Relaxed structures: BeHg2ZnTe4

Biaxial strain was applied to BeHg2ZnTe4 in the (10-10) plane. Positive strain is tensile. Indices refer to the conventional cell of the ordered crystal (R3m). The atoms and the rest of the lattice relaxed, so that the only stress is the imposed one.

BeHg2ZnTe4 (R3m), -1.2% biaxial strain in the (10-10) plane, relaxed in r2SCAN:
{"group": "Cm", "cell": {"a": 7.698, "b": 4.341, "c": 14.59, "beta": 99.66}, "sites": [["Be", "2a", 0.2507, 0, 0.7584], ["Hg", "2a", 0.0086, 0.5, 0.5183], ["Hg", "2a", 0.2513, 0.5, 0.2456], ["Te", "2a", 0.055, 0, 0.1661], ["Te", "2a", 0.0698, 0.5, 0.7121], ["Te", "2a", 0.3073, 0, 0.9268], ["Te", "2a", 0.3123, 0.5, 0.438], ["Zn", "2a", 0.495, 0.5, 0.9848]]}

BeHg2ZnTe4 (R3m), -1.2% biaxial strain in the (10-10) plane, relaxed in PBEsol:
{"group": "Cm", "cell": {"a": 7.636, "b": 4.305, "c": 14.441, "beta": 99.66}, "sites": [["Be", "2a", 0.251, 0, 0.7573], ["Hg", "2a", 0.0085, 0.5, 0.5185], ["Hg", "2a", 0.251, 0.5, 0.2456], ["Te", "2a", 0.0549, 0, 0.1664], ["Te", "2a", 0.0699, 0.5, 0.7128], ["Te", "2a", 0.3074, 0, 0.9265], ["Te", "2a", 0.3122, 0.5, 0.4385], ["Zn", "2a", 0.4952, 0.5, 0.9843]]}

BeHg2ZnTe4 (R3m), -1.2% biaxial strain in the (10-10) plane, relaxed in HSE06:
{"group": "Cm", "cell": {"a": 7.701, "b": 4.344, "c": 14.562, "beta": 99.7}, "sites": [["Be", "2a", 0.2505, 0, 0.7577], ["Hg", "2a", 0.0085, 0.5, 0.5177], ["Hg", "2a", 0.2511, 0.5, 0.2458], ["Te", "2a", 0.0553, 0, 0.1676], ["Te", "2a", 0.0698, 0.5, 0.7117], ["Te", "2a", 0.3071, 0, 0.9259], ["Te", "2a", 0.3126, 0.5, 0.4387], ["Zn", "2a", 0.4952, 0.5, 0.9848]]}

BeHg2ZnTe4 (R3m), +1.2% biaxial strain in the (10-10) plane, relaxed in r2SCAN:
{"group": "Cm", "cell": {"a": 7.527, "b": 4.446, "c": 14.965, "beta": 100.12}, "sites": [["Be", "2a", 0.2547, 0, 0.7593], ["Hg", "2a", 0.0038, 0.5, 0.5192], ["Hg", "2a", 0.2466, 0.5, 0.2468], ["Te", "2a", 0.0558, 0, 0.1653], ["Te", "2a", 0.0708, 0.5, 0.7108], ["Te", "2a", 0.3103, 0, 0.9257], ["Te", "2a", 0.3126, 0.5, 0.437], ["Zn", "2a", 0.4954, 0.5, 0.9859]]}

BeHg2ZnTe4 (R3m), +1.2% biaxial strain in the (10-10) plane, relaxed in PBEsol:
{"group": "Cm", "cell": {"a": 7.461, "b": 4.409, "c": 14.814, "beta": 100.15}, "sites": [["Be", "2a", 0.2464, 0.5, 0.2417], ["Hg", "2a", 0.2529, 0, 0.7531], ["Hg", "2a", 0.4957, 0, 0.4807], ["Te", "2a", 0.1869, 0, 0.5626], ["Te", "2a", 0.1901, 0.5, 0.0745], ["Te", "2a", 0.4291, 0, 0.2887], ["Te", "2a", 0.4437, 0.5, 0.8343], ["Zn", "2a", 0.0051, 0, 0.0144]]}

BeHg2ZnTe4 (R3m), +1.2% biaxial strain in the (10-10) plane, relaxed in HSE06:
{"group": "Cm", "cell": {"a": 7.537, "b": 4.45, "c": 14.935, "beta": 100.13}, "sites": [["Be", "2a", 0.2545, 0, 0.7586], ["Hg", "2a", 0.0035, 0.5, 0.5185], ["Hg", "2a", 0.2468, 0.5, 0.247], ["Te", "2a", 0.0564, 0, 0.1669], ["Te", "2a", 0.0706, 0.5, 0.7104], ["Te", "2a", 0.31, 0, 0.9248], ["Te", "2a", 0.3127, 0.5, 0.4378], ["Zn", "2a", 0.4955, 0.5, 0.986]]}

BeHg2ZnTe4 (R3m), +2.4% biaxial strain in the (10-10) plane, relaxed in r2SCAN:
{"group": "Cm", "cell": {"a": 7.45, "b": 4.499, "c": 15.152, "beta": 100.34}, "sites": [["Be", "2a", 0.2561, 0, 0.7598], ["Hg", "2a", 0.0015, 0.5, 0.5195], ["Hg", "2a", 0.2448, 0.5, 0.2472], ["Te", "2a", 0.0566, 0, 0.165], ["Te", "2a", 0.0709, 0.5, 0.7102], ["Te", "2a", 0.3118, 0, 0.9253], ["Te", "2a", 0.3127, 0.5, 0.4366], ["Zn", "2a", 0.4958, 0.5, 0.9864]]}

BeHg2ZnTe4 (R3m), +2.4% biaxial strain in the (10-10) plane, relaxed in PBEsol:
{"group": "Cm", "cell": {"a": 7.38, "b": 4.461, "c": 15.0, "beta": 100.4}, "sites": [["Be", "2a", 0.2543, 0, 0.7588], ["Hg", "2a", 0.0024, 0.5, 0.5195], ["Hg", "2a", 0.2457, 0.5, 0.2474], ["Te", "2a", 0.0573, 0, 0.1654], ["Te", "2a", 0.0709, 0.5, 0.7106], ["Te", "2a", 0.3111, 0, 0.9251], ["Te", "2a", 0.3136, 0.5, 0.437], ["Zn", "2a", 0.4947, 0.5, 0.9862]]}

BeHg2ZnTe4 (R3m), +2.4% biaxial strain in the (10-10) plane, relaxed in HSE06:
{"group": "Cm", "cell": {"a": 7.464, "b": 4.503, "c": 15.122, "beta": 100.35}, "sites": [["Be", "2a", 0.244, 0.5, 0.2409], ["Hg", "2a", 0.255, 0, 0.7526], ["Hg", "2a", 0.4993, 0, 0.4813], ["Te", "2a", 0.1875, 0, 0.5625], ["Te", "2a", 0.1883, 0.5, 0.0756], ["Te", "2a", 0.4293, 0, 0.2902], ["Te", "2a", 0.4428, 0.5, 0.8333], ["Zn", "2a", 0.0039, 0, 0.0136]]}

BeHg2ZnTe4 (R3m), +2.4% biaxial strain in the (10-10) plane, other dimensions held, relaxed in r2SCAN:
{"group": "Cm", "cell": {"a": 7.61, "b": 4.499, "c": 15.122, "beta": 99.66}, "sites": [["Be", "2a", 0.244, 0.5, 0.2401], ["Hg", "2a", 0.2544, 0, 0.7535], ["Hg", "2a", 0.4964, 0, 0.4817], ["Te", "2a", 0.1867, 0, 0.563], ["Te", "2a", 0.19, 0.5, 0.0741], ["Te", "2a", 0.4291, 0, 0.2898], ["Te", "2a", 0.4442, 0.5, 0.8342], ["Zn", "2a", 0.0051, 0, 0.0136]]}

BeHg2ZnTe4 (R3m), +2.4% biaxial strain in the (10-10) plane, other dimensions held, relaxed in PBEsol:
{"group": "Cm", "cell": {"a": 7.546, "b": 4.461, "c": 14.968, "beta": 99.67}, "sites": [["Be", "2a", 0.2454, 0.5, 0.241], ["Hg", "2a", 0.2537, 0, 0.7535], ["Hg", "2a", 0.4961, 0, 0.4818], ["Te", "2a", 0.1861, 0, 0.5626], ["Te", "2a", 0.1905, 0.5, 0.0743], ["Te", "2a", 0.429, 0, 0.2895], ["Te", "2a", 0.4434, 0.5, 0.8336], ["Zn", "2a", 0.0058, 0, 0.0138]]}

BeHg2ZnTe4 (R3m), +2.4% biaxial strain in the (10-10) plane, other dimensions held, relaxed in HSE06:
{"group": "Cm", "cell": {"a": 7.616, "b": 4.503, "c": 15.092, "beta": 99.68}, "sites": [["Be", "2a", 0.2442, 0.5, 0.2408], ["Hg", "2a", 0.2541, 0, 0.7533], ["Hg", "2a", 0.4972, 0, 0.4824], ["Te", "2a", 0.1869, 0, 0.5622], ["Te", "2a", 0.1901, 0.5, 0.0751], ["Te", "2a", 0.4294, 0, 0.2903], ["Te", "2a", 0.4433, 0.5, 0.8325], ["Zn", "2a", 0.0049, 0, 0.0136]]}
